Relaxed structures: LiCd2AlSe4

In LiCd2AlSe4, one Al atom in 5 was replaced by Ga, Sn or Pb. All runs used one cell of 40 atoms, in which the atoms and the lattice relaxed.

LiCd2AlSe4 (I-4), relaxed in r2SCAN+rVV10:
{"group": "I-4", "cell": {"a": 5.864, "c": 11.774}, "sites": [["Al", "2d", 0, 0.5, 0.75], ["Cd", "2b", 0, 0, 0.5], ["Cd", "2c", 0, 0.5, 0.25], ["Li", "2a", 0, 0, 0], ["Se", "8g", 0.2203, 0.2589, 0.8719]]}

Ga substituting for Al in LiCd2AlSe4 (I-4), 1 in 5, relaxed in r2SCAN:
{"group": "I-4", "cell": {"a": 13.182, "c": 11.845}, "sites": [["Al", "8g", 0.1001, 0.3, 0.0002], ["Cd", "2a", 0, 0, 0], ["Cd", "2c", 0, 0.5, 0.25], ["Cd", "8g", 0.0999, 0.7997, 0.7499], ["Cd", "8g", 0.1001, 0.3002, 0.4996], ["Ga", "2b", 0, 0, 0.5], ["Li", "2d", 0, 0.5, 0.75], ["Li", "8g", 0.1009, 0.8001, 0.2496], ["Se", "8g", 0.0399, 0.6597, 0.1216], ["Se", "8g", 0.0404, 0.1411, 0.3774], ["Se", "8g", 0.0594, 0.16, 0.8789], ["Se", "8g", 0.0598, 0.6403, 0.6211], ["Se", "8g", 0.2403, 0.2594, 0.1212]]}

Ga substituting for Al in LiCd2AlSe4 (I-4), 1 in 5, relaxed in PBEsol:
{"group": "I-4", "cell": {"a": 13.076, "c": 11.794}, "sites": [["Al", "8g", 0.1001, 0.3, 0.0002], ["Cd", "2a", 0, 0, 0], ["Cd", "2c", 0, 0.5, 0.25], ["Cd", "8g", 0.0999, 0.7997, 0.7498], ["Cd", "8g", 0.1001, 0.3002, 0.4995], ["Ga", "2b", 0, 0, 0.5], ["Li", "2d", 0, 0.5, 0.75], ["Li", "8g", 0.1009, 0.8002, 0.2497], ["Se", "8g", 0.0405, 0.1421, 0.3767], ["Se", "8g", 0.0409, 0.6597, 0.1226], ["Se", "8g", 0.0586, 0.6404, 0.6219], ["Se", "8g", 0.0593, 0.159, 0.878], ["Se", "8g", 0.2407, 0.7414, 0.378]]}

Ga substituting for Al in LiCd2AlSe4 (I-4), 1 in 5, relaxed in r2SCAN+rVV10:
{"group": "I-4", "cell": {"a": 13.116, "c": 11.774}, "sites": [["Al", "8g", 0.1001, 0.3, 0.0002], ["Cd", "2a", 0, 0, 0], ["Cd", "2c", 0, 0.5, 0.25], ["Cd", "8g", 0.0998, 0.7997, 0.7499], ["Cd", "8g", 0.1001, 0.3001, 0.4996], ["Ga", "2b", 0, 0, 0.5], ["Li", "2d", 0, 0.5, 0.75], ["Li", "8g", 0.1009, 0.8002, 0.2496], ["Se", "8g", 0.0399, 0.1414, 0.3769], ["Se", "8g", 0.0403, 0.6602, 0.1222], ["Se", "8g", 0.0594, 0.6398, 0.6217], ["Se", "8g", 0.0599, 0.1597, 0.8783], ["Se", "8g", 0.2401, 0.7407, 0.3782]]}

Sn substituting for Al in LiCd2AlSe4 (I-4), 1 in 5, spin-polarized, relaxed in r2SCAN:
{"group": "I-4", "cell": {"a": 13.257, "c": 11.95}, "sites": [["Al", "8g", 0.1033, 0.2998, 0.9985], ["Cd", "2a", 0, 0, 0], ["Cd", "2c", 0, 0.5, 0.25], ["Cd", "8g", 0.098, 0.3062, 0.497], ["Cd", "8g", 0.1024, 0.7957, 0.7566], ["Li", "2d", 0, 0.5, 0.75], ["Li", "8g", 0.1037, 0.7969, 0.2446], ["Se", "8g", 0.0346, 0.6588, 0.1202], ["Se", "8g", 0.0452, 0.1554, 0.3631], ["Se", "8g", 0.0589, 0.1602, 0.8797], ["Se", "8g", 0.0604, 0.6413, 0.6226], ["Se", "8g", 0.2392, 0.7453, 0.384], ["Sn", "2b", 0, 0, 0.5]]}

Sn substituting for Al in LiCd2AlSe4 (I-4), 1 in 5, spin-polarized, relaxed in PBEsol:
{"group": "I-4", "cell": {"a": 13.155, "c": 11.881}, "sites": [["Al", "8g", 0.1034, 0.2995, 0.9984], ["Cd", "2a", 0, 0, 0], ["Cd", "2c", 0, 0.5, 0.25], ["Cd", "8g", 0.0977, 0.3067, 0.4966], ["Cd", "8g", 0.1027, 0.796, 0.7561], ["Li", "2d", 0, 0.5, 0.75], ["Li", "8g", 0.1046, 0.7971, 0.2448], ["Se", "8g", 0.0353, 0.6591, 0.1216], ["Se", "8g", 0.0447, 0.1561, 0.3628], ["Se", "8g", 0.0584, 0.1591, 0.8787], ["Se", "8g", 0.0595, 0.6413, 0.6234], ["Se", "8g", 0.2397, 0.7466, 0.3836], ["Sn", "2b", 0, 0, 0.5]]}

Sn substituting for Al in LiCd2AlSe4 (I-4), 1 in 5, spin-polarized, relaxed in r2SCAN+rVV10:
{"group": "I-4", "cell": {"a": 13.188, "c": 11.88}, "sites": [["Al", "8g", 0.1034, 0.2997, 0.9985], ["Cd", "2a", 0, 0, 0], ["Cd", "2c", 0, 0.5, 0.25], ["Cd", "8g", 0.0977, 0.3062, 0.497], ["Cd", "8g", 0.1024, 0.7957, 0.7567], ["Li", "2d", 0, 0.5, 0.75], ["Li", "8g", 0.1041, 0.7968, 0.2446], ["Se", "8g", 0.0349, 0.6593, 0.1208], ["Se", "8g", 0.0447, 0.1556, 0.3625], ["Se", "8g", 0.0594, 0.1598, 0.8792], ["Se", "8g", 0.0601, 0.6407, 0.6233], ["Se", "8g", 0.2387, 0.7459, 0.3837], ["Sn", "2b", 0, 0, 0.5]]}

Pb substituting for Al in LiCd2AlSe4 (I-4), 1 in 5, spin-polarized, relaxed in r2SCAN:
{"group": "I-4", "cell": {"a": 13.268, "c": 11.98}, "sites": [["Al", "8g", 0.1041, 0.2999, 0.9981], ["Cd", "2a", 0, 0, 0], ["Cd", "2c", 0, 0.5, 0.25], ["Cd", "8g", 0.0974, 0.3069, 0.4962], ["Cd", "8g", 0.103, 0.7949, 0.758], ["Li", "2d", 0, 0.5, 0.75], ["Li", "8g", 0.1048, 0.796, 0.243], ["Pb", "2b", 0, 0, 0.5], ["Se", "8g", 0.0335, 0.6583, 0.1196], ["Se", "8g", 0.0462, 0.16, 0.358], ["Se", "8g", 0.0588, 0.1604, 0.8801], ["Se", "8g", 0.0603, 0.6416, 0.623], ["Se", "8g", 0.2388, 0.7464, 0.3853]]}

Pb substituting for Al in LiCd2AlSe4 (I-4), 1 in 5, spin-polarized, relaxed in PBEsol:
{"group": "I-4", "cell": {"a": 13.167, "c": 11.906}, "sites": [["Al", "8g", 0.1041, 0.2995, 0.9979], ["Cd", "2a", 0, 0, 0], ["Cd", "2c", 0, 0.5, 0.25], ["Cd", "8g", 0.097, 0.3075, 0.4955], ["Cd", "8g", 0.1034, 0.7953, 0.7573], ["Li", "2d", 0, 0.5, 0.75], ["Li", "8g", 0.1062, 0.7962, 0.2432], ["Pb", "2b", 0, 0, 0.5], ["Se", "8g", 0.0341, 0.6588, 0.1213], ["Se", "8g", 0.0454, 0.1608, 0.3576], ["Se", "8g", 0.0581, 0.1592, 0.8789], ["Se", "8g", 0.0595, 0.6416, 0.6237], ["Se", "8g", 0.2394, 0.7479, 0.385]]}

Pb substituting for Al in LiCd2AlSe4 (I-4), 1 in 5, spin-polarized, relaxed in r2SCAN+rVV10:
{"group": "I-4", "cell": {"a": 13.197, "c": 11.91}, "sites": [["Al", "8g", 0.1041, 0.2999, 0.998], ["Cd", "2a", 0, 0, 0], ["Cd", "2c", 0, 0.5, 0.25], ["Cd", "8g", 0.097, 0.3069, 0.4962], ["Cd", "8g", 0.103, 0.7949, 0.7581], ["Li", "2d", 0, 0.5, 0.75], ["Li", "8g", 0.1053, 0.7958, 0.243], ["Pb", "2b", 0, 0, 0.5], ["Se", "8g", 0.0339, 0.6588, 0.1201], ["Se", "8g", 0.0456, 0.1601, 0.3574], ["Se", "8g", 0.0593, 0.1599, 0.8795], ["Se", "8g", 0.0601, 0.641, 0.6237], ["Se", "8g", 0.2383, 0.747, 0.385]]}
